Relaxed structures: IrSn4

Biaxial strain was applied to IrSn4 in the (010) plane. Positive strain is tensile. The atoms and the rest of the lattice relaxed, so that the only stress is the imposed one.

IrSn4 (Ccce), relaxed in r2SCAN (VASP):
{"group": "Ccce", "origin": 2, "cell": {"a": 6.35, "b": 11.607, "c": 6.304}, "sites": [["Ir", "4a", 0, 0.25, 0.25], ["Sn", "16i", 0.1768, 0.1225, 0.5749]]}

IrSn4 (Ccce), -1.2% biaxial strain in the (010) plane, relaxed in r2SCAN (VASP):
{"group": "Ccce", "origin": 2, "cell": {"a": 6.274, "b": 11.72, "c": 6.228}, "sites": [["Ir", "4a", 0, 0.25, 0.25], ["Sn", "16i", 0.178, 0.1212, 0.5737]]}

IrSn4 (Ccce), -1.2% biaxial strain in the (010) plane, relaxed in PBEsol (VASP):
{"group": "Ccce", "origin": 2, "cell": {"a": 6.251, "b": 11.593, "c": 6.192}, "sites": [["Ir", "4a", 0, 0.25, 0.25], ["Sn", "16i", 0.1747, 0.1215, 0.5757]]}

IrSn4 (Ccce), -2.4% biaxial strain in the (010) plane, relaxed in r2SCAN (VASP):
{"group": "Ccce", "origin": 2, "cell": {"a": 6.198, "b": 11.829, "c": 6.152}, "sites": [["Ir", "4a", 0, 0.25, 0.25], ["Sn", "16i", 0.1788, 0.12, 0.573]]}

IrSn4 (Ccce), -2.4% biaxial strain in the (010) plane, relaxed in PBEsol (VASP):
{"group": "Ccce", "origin": 2, "cell": {"a": 6.175, "b": 11.7, "c": 6.117}, "sites": [["Ir", "4a", 0, 0.25, 0.25], ["Sn", "16i", 0.1754, 0.1203, 0.575]]}

IrSn4 (Ccce), -3.6% biaxial strain in the (010) plane, relaxed in r2SCAN (VASP):
{"group": "Ccce", "origin": 2, "cell": {"a": 6.122, "b": 11.925, "c": 6.077}, "sites": [["Ir", "4a", 0, 0.25, 0.25], ["Sn", "16i", 0.1792, 0.119, 0.573]]}

IrSn4 (Ccce), -3.6% biaxial strain in the (010) plane, relaxed in PBEsol (VASP):
{"group": "Ccce", "origin": 2, "cell": {"a": 6.099, "b": 11.809, "c": 6.042}, "sites": [["Ir", "4a", 0, 0.25, 0.25], ["Sn", "16i", 0.176, 0.1191, 0.5746]]}

IrSn4 (Ccce), -3.6% biaxial strain in the (010) plane, other dimensions held, relaxed in r2SCAN (VASP):
{"group": "Ccce", "origin": 2, "cell": {"a": 6.122, "b": 11.607, "c": 6.077}, "sites": [["Ir", "4a", 0, 0.25, 0.25], ["Sn", "16i", 0.1761, 0.1191, 0.5747]]}

IrSn4 (Ccce), -3.6% biaxial strain in the (010) plane, other dimensions held, relaxed in PBEsol (VASP):
{"group": "Ccce", "origin": 2, "cell": {"a": 6.099, "b": 11.479, "c": 6.042}, "sites": [["Ir", "4a", 0, 0.25, 0.25], ["Sn", "16i", 0.1733, 0.1193, 0.5761]]}
